Relaxed structures: Ru2RhAl4

In Ru2RhAl4, every Rh atom was replaced by Co, Ni or Pt. Each began in the structure of Ru2RhAl4, and the atoms and the lattice relaxed within its symmetry.

Ru2RhAl4 (R-3m), relaxed in vdW-DF3-opt1 (Quantum ESPRESSO):
{"group": "R-3m", "cell": {"a": 4.214, "c": 20.186}, "sites": [["Al", "6c", 0, 0, 0.1277], ["Al", "6c", 0, 0, 0.3799], ["Rh", "3a", 0, 0, 0], ["Ru", "6c", 0, 0, 0.2508]]}

Ru2RhAl4 (R-3m), relaxed in optB86b-vdW (VASP):
{"group": "R-3m", "cell": {"a": 4.212, "c": 20.18}, "sites": [["Al", "6c", 0, 0, 0.1277], ["Al", "6c", 0, 0, 0.3799], ["Rh", "3a", 0, 0, 0], ["Ru", "6c", 0, 0, 0.2507]]}

Ru2RhAl4 (R-3m), relaxed in LAK (VASP):
{"group": "R-3m", "cell": {"a": 4.236, "c": 20.356}, "sites": [["Al", "6c", 0, 0, 0.1269], ["Al", "6c", 0, 0, 0.3785], ["Rh", "3a", 0, 0, 0], ["Ru", "6c", 0, 0, 0.2496]]}

Ru2CoAl4 (R-3m), relaxed in PBEsol (our DFT code):
{"group": "R-3m", "cell": {"a": 4.14, "c": 19.872}, "sites": [["Al", "6c", 0, 0, 0.1264], ["Al", "6c", 0, 0, 0.378], ["Co", "3a", 0, 0, 0], ["Ru", "6c", 0, 0, 0.2519]]}

Ru2CoAl4 (R-3m), relaxed in vdW-DF3-opt1 (Quantum ESPRESSO):
{"group": "R-3m", "cell": {"a": 4.155, "c": 19.968}, "sites": [["Al", "6c", 0, 0, 0.1262], ["Al", "6c", 0, 0, 0.3777], ["Co", "3a", 0, 0, 0], ["Ru", "6c", 0, 0, 0.2517]]}

Ru2CoAl4 (R-3m), relaxed in optB86b-vdW (VASP):
{"group": "R-3m", "cell": {"a": 4.158, "c": 19.972}, "sites": [["Al", "6c", 0, 0, 0.1264], ["Al", "6c", 0, 0, 0.378], ["Co", "3a", 0, 0, 0], ["Ru", "6c", 0, 0, 0.2517]]}

Ru2CoAl4 (R-3m), relaxed in LAK (VASP):
{"group": "R-3m", "cell": {"a": 4.177, "c": 20.139}, "sites": [["Al", "6c", 0, 0, 0.1256], ["Al", "6c", 0, 0, 0.3764], ["Co", "3a", 0, 0, 0], ["Ru", "6c", 0, 0, 0.2508]]}

Ru2CoAl4 (R-3m), relaxed in HSE06 (our DFT code):
{"group": "R-3m", "cell": {"a": 4.13, "c": 19.858}, "sites": [["Al", "6c", 0, 0, 0.1253], ["Al", "6c", 0, 0, 0.3765], ["Co", "3a", 0, 0, 0], ["Ru", "6c", 0, 0, 0.2508]]}

Ru2NiAl4 (R-3m), relaxed in PBEsol (our DFT code):
{"group": "R-3m", "cell": {"a": 4.162, "c": 19.737}, "sites": [["Al", "6c", 0, 0, 0.1292], ["Al", "6c", 0, 0, 0.3842], ["Ni", "3a", 0, 0, 0], ["Ru", "6c", 0, 0, 0.2564]]}

Ru2NiAl4 (R-3m), relaxed in vdW-DF3-opt1 (Quantum ESPRESSO):
{"group": "R-3m", "cell": {"a": 4.176, "c": 19.874}, "sites": [["Al", "6c", 0, 0, 0.129], ["Al", "6c", 0, 0, 0.3833], ["Ni", "3a", 0, 0, 0], ["Ru", "6c", 0, 0, 0.2559]]}

Ru2NiAl4 (R-3m), relaxed in optB86b-vdW (VASP):
{"group": "R-3m", "cell": {"a": 4.18, "c": 19.851}, "sites": [["Al", "6c", 0, 0, 0.1293], ["Al", "6c", 0, 0, 0.3841], ["Ni", "3a", 0, 0, 0], ["Ru", "6c", 0, 0, 0.2561]]}

Ru2NiAl4 (R-3m), relaxed in LAK (VASP):
{"group": "R-3m", "cell": {"a": 4.252, "c": 19.234}, "sites": [["Al", "6c", 0, 0, 0.1319], ["Al", "6c", 0, 0, 0.3971], ["Ni", "3a", 0, 0, 0], ["Ru", "6c", 0, 0, 0.2641]]}

Ru2NiAl4 (R-3m), relaxed in HSE06 (our DFT code):
{"group": "R-3m", "cell": {"a": 4.202, "c": 19.076}, "sites": [["Al", "6c", 0, 0, 0.1319], ["Al", "6c", 0, 0, 0.3959], ["Ni", "3a", 0, 0, 0], ["Ru", "6c", 0, 0, 0.2643]]}

Ru2PtAl4 (R-3m), relaxed in PBEsol (our DFT code):
{"group": "R-3m", "cell": {"a": 4.225, "c": 19.996}, "sites": [["Al", "6c", 0, 0, 0.131], ["Al", "6c", 0, 0, 0.3873], ["Pt", "3a", 0, 0, 0], ["Ru", "6c", 0, 0, 0.2554]]}

Ru2PtAl4 (R-3m), relaxed in vdW-DF3-opt1 (Quantum ESPRESSO):
{"group": "R-3m", "cell": {"a": 4.243, "c": 20.136}, "sites": [["Al", "6c", 0, 0, 0.131], ["Al", "6c", 0, 0, 0.387], ["Pt", "3a", 0, 0, 0], ["Ru", "6c", 0, 0, 0.2551]]}

Ru2PtAl4 (R-3m), relaxed in optB86b-vdW (VASP):
{"group": "R-3m", "cell": {"a": 4.242, "c": 20.127}, "sites": [["Al", "6c", 0, 0, 0.1311], ["Al", "6c", 0, 0, 0.3873], ["Pt", "3a", 0, 0, 0], ["Ru", "6c", 0, 0, 0.255]]}

Ru2PtAl4 (R-3m), relaxed in LAK (VASP):
{"group": "R-3m", "cell": {"a": 4.262, "c": 20.19}, "sites": [["Al", "6c", 0, 0, 0.1307], ["Al", "6c", 0, 0, 0.3871], ["Pt", "3a", 0, 0, 0], ["Ru", "6c", 0, 0, 0.2547]]}

Ru2PtAl4 (R-3m), relaxed in HSE06 (our DFT code):
{"group": "R-3m", "cell": {"a": 4.223, "c": 19.932}, "sites": [["Al", "6c", 0, 0, 0.1309], ["Al", "6c", 0, 0, 0.3875], ["Pt", "3a", 0, 0, 0], ["Ru", "6c", 0, 0, 0.2551]]}
